Relaxed structures: Fe2As

Films of Fe2As with (100) faces were cut to different thicknesses. Each has the bulk's composition, and bare surfaces. The in-plane lattice was held at the bulk's, and all atoms relaxed.

The (100) surface of Fe2As (P4/nmm), 3.6 Å film, spin-polarized, relaxed in PBEsol (VASP):
6
Lattice="3.57 0 0 0 5.7788 0 0 0 14.7854" pbc="T T F"
As 0 1.511 6.07
Fe 1.785 5.704 6.68
Fe 0 3.647 7.152
Fe 1.785 2.131 7.633
Fe 0 0.075 8.105
As 1.785 4.268 8.715

The (100) surface of Fe2As (P4/nmm), 5.4 Å film, spin-polarized, relaxed in PBEsol (VASP):
9
Lattice="3.57 0 0 0 5.7788 0 0 0 16.5707" pbc="T T F"
As 0 1.576 6.359
Fe 1.785 5.722 6.447
Fe 0 3.979 6.718
Fe 0 0.106 8.285
Fe 1.785 1.753 8.285
As 1.785 4.167 8.285
Fe 0 3.979 9.852
Fe 1.785 5.722 10.124
As 0 1.576 10.211

The (100) surface of Fe2As (P4/nmm), 7.1 Å film, spin-polarized, relaxed in PBEsol (VASP):
12
Lattice="3.57 0 0 0 5.7788 0 0 0 18.3561" pbc="T T F"
As 0 1.198 6.106
Fe 1.785 5.395 6.571
Fe 0 3.419 7.026
Fe 1.785 1.746 7.837
Fe 0 5.68 8.223
As 1.785 4.098 8.575
As 0 1.681 9.781
Fe 1.785 0.099 10.133
Fe 0 4.032 10.519
Fe 1.785 2.36 11.33
Fe 0 0.383 11.785
As 1.785 4.58 12.25
